Computed properties of Ag2PbCdCl6 (R3)

Ag2PbCdCl6 was built from Na2PbCdCl6 (R3) by replacing Na by Ag.

How was it computed?
We optimised the atoms and lattice with plane-wave r2SCAN in our DFT code, keeping the symmetry. We then ran the hybrid HSE06 (our DFT code) on the result. For comparison we relaxed it with PBEsol (our DFT code).

Computing times, on virtual CPUs of a shared AMD EPYC server
Method | k-points | One run
r2SCAN (our DFT code) | 5×5×5 | 80 s on 1 CPU
PBEsol (our DFT code) | 5×5×5 | 39 s on 1 CPU
r2SCAN+D3(BJ) (GPAW) | 5×5×5 | not given
HSE06 (our DFT code) | 3×3×3 | 59 s on 1 CPU
DD-RSH-CAM+SOC (our DFT code) | 3×3×3 | 4.6 min on 4 CPUs
HSE06+BSE (VASP) | 4×4×4 | not given
One run is the wall time to compute the 10-atom cell from scratch, at fixed geometry with those k-points, plus any analysis of its bands, orbitals and charges, which differs between methods. One run of DD-RSH-CAM+SOC (our DFT code) leaves out the run for its permittivity. The time of a method with +BSE in its name includes its semilocal bands and screening, but not the run whose gap it borrows.

Spin-orbit coupling is left out of the properties listed below, though the crystal holds Pb.

Where are the atoms?
The crystal is trigonal (R3). Its primitive cell in POSCAR format:
Ag2PbCdCl6
1.0
-2.0003 -6.2527 -3.4646
4.0005 -6.2527 0
-2.0003 -6.2527 3.4646
Ag Cl Cd Pb
2 6 1 1
Direct
0.9972 0.9972 0.9972
0.5069 0.5069 0.5069
0.1089 0.702 0.3804
0.702 0.3804 0.1089
0.3804 0.1089 0.702
0.5711 0.9165 0.2202
0.9165 0.2202 0.5711
0.2202 0.5711 0.9165
0.3057 0.3057 0.3057
0.8008 0.8008 0.8008

What does the calculation predict?
Property | r2SCAN | HSE06 | PBEsol
Band gap (eV) | 3.09 | 3.99 | 2.44
Formation energy (eV/atom) | −1.066 | n/a | −0.855
Volume per atom (Å³) | 26.00 | n/a | 24.97
Mean static permittivity | 12.3 | n/a | 13.0
Bulk modulus (GPa) | n/a | n/a | 43
Harmonic-mean electron mass (m_e) | 0.769 | n/a | n/a

In r2SCAN the gap is indirect; the valence edge is mainly Ag d and Cl p; the conduction edge is mainly Pb p and Cd s. The hybrid DD-RSH-CAM+SOC in our DFT code disagrees on the band gap, giving 5.04 eV. Excitons were added by the Bethe-Salpeter equation (HSE06+BSE, in VASP), on r2SCAN bands moved rigidly to the gap of HSE06. In tests, such excitons' binding energies lay 10 to 90% above those of published calculations. The ions are held still. In a polar crystal their screening weakens the real binding, at times severalfold if it is well under 1 eV. The equation's k-mesh and limited bands can put its refractive index 5% off, or 10% near the absorption edge. HSE06's gap is often 1 to 3 eV too narrow in a wide-gap crystal, and about 1 eV in a thin film, which puts the excitons too low by as much, and an index up to 15% too high. In HSE06+BSE, the lowest direct exciton's binding energy is 0.77 eV and the mean refractive index at 589 nm is 2.15. The binding energy counts from the smallest direct gap, and that exciton is dark or weak.

What is known of its stability?
At 0 K, r2SCAN finds no imaginary vibration at the zone centre.